Relaxed structures: ZrAl3

Biaxial strain was applied to ZrAl3 in the (001) plane. Positive strain is tensile. The atoms and the rest of the lattice relaxed, so that the only stress is the imposed one.

ZrAl3 (I4/mmm), -2% biaxial strain in the (001) plane, relaxed in PBEsol:
{"group": "I4/mmm", "cell": {"a": 3.905, "c": 17.328}, "sites": [["Al", "4c", 0, 0.5, 0], ["Al", "4d", 0, 0.5, 0.25], ["Al", "4e", 0, 0, 0.3749], ["Zr", "4e", 0, 0, 0.1193]]}

ZrAl3 (I4/mmm), -2% biaxial strain in the (001) plane, relaxed in r2SCAN:
{"group": "I4/mmm", "cell": {"a": 3.92, "c": 17.373}, "sites": [["Al", "4c", 0, 0.5, 0], ["Al", "4d", 0, 0.5, 0.25], ["Al", "4e", 0, 0, 0.3748], ["Zr", "4e", 0, 0, 0.1193]]}

ZrAl3 (I4/mmm), -1% biaxial strain in the (001) plane, relaxed in PBEsol:
{"group": "I4/mmm", "cell": {"a": 3.945, "c": 17.256}, "sites": [["Al", "4c", 0, 0.5, 0], ["Al", "4d", 0, 0.5, 0.25], ["Al", "4e", 0, 0, 0.3749], ["Zr", "4e", 0, 0, 0.119]]}

ZrAl3 (I4/mmm), -1% biaxial strain in the (001) plane, relaxed in r2SCAN:
{"group": "I4/mmm", "cell": {"a": 3.96, "c": 17.302}, "sites": [["Al", "4c", 0, 0.5, 0], ["Al", "4d", 0, 0.5, 0.25], ["Al", "4e", 0, 0, 0.3747], ["Zr", "4e", 0, 0, 0.119]]}

ZrAl3 (I4/mmm), +1% biaxial strain in the (001) plane, relaxed in PBEsol:
{"group": "I4/mmm", "cell": {"a": 4.025, "c": 17.106}, "sites": [["Al", "4c", 0, 0.5, 0], ["Al", "4d", 0, 0.5, 0.25], ["Al", "4e", 0, 0, 0.3747], ["Zr", "4e", 0, 0, 0.1185]]}

ZrAl3 (I4/mmm), +1% biaxial strain in the (001) plane, relaxed in r2SCAN:
{"group": "I4/mmm", "cell": {"a": 4.04, "c": 17.155}, "sites": [["Al", "4c", 0, 0.5, 0], ["Al", "4d", 0, 0.5, 0.25], ["Al", "4e", 0, 0, 0.3744], ["Zr", "4e", 0, 0, 0.1185]]}

ZrAl3 (I4/mmm), +2% biaxial strain in the (001) plane, relaxed in PBEsol:
{"group": "I4/mmm", "cell": {"a": 4.064, "c": 17.027}, "sites": [["Al", "4c", 0, 0.5, 0], ["Al", "4d", 0, 0.5, 0.25], ["Al", "4e", 0, 0, 0.3746], ["Zr", "4e", 0, 0, 0.1182]]}

ZrAl3 (I4/mmm), +2% biaxial strain in the (001) plane, relaxed in r2SCAN:
{"group": "I4/mmm", "cell": {"a": 4.08, "c": 17.079}, "sites": [["Al", "4c", 0, 0.5, 0], ["Al", "4d", 0, 0.5, 0.25], ["Al", "4e", 0, 0, 0.3743], ["Zr", "4e", 0, 0, 0.1182]]}

ZrAl3 (I4/mmm), +2% biaxial strain in the (001) plane, other dimensions held, relaxed in PBEsol:
{"group": "I4/mmm", "cell": {"a": 4.064, "c": 17.183}, "sites": [["Al", "4c", 0, 0.5, 0], ["Al", "4d", 0, 0.5, 0.25], ["Al", "4e", 0, 0, 0.3748], ["Zr", "4e", 0, 0, 0.1183]]}

ZrAl3 (I4/mmm), +2% biaxial strain in the (001) plane, other dimensions held, relaxed in r2SCAN:
{"group": "I4/mmm", "cell": {"a": 4.08, "c": 17.23}, "sites": [["Al", "4c", 0, 0.5, 0], ["Al", "4d", 0, 0.5, 0.25], ["Al", "4e", 0, 0, 0.3745], ["Zr", "4e", 0, 0, 0.1183]]}
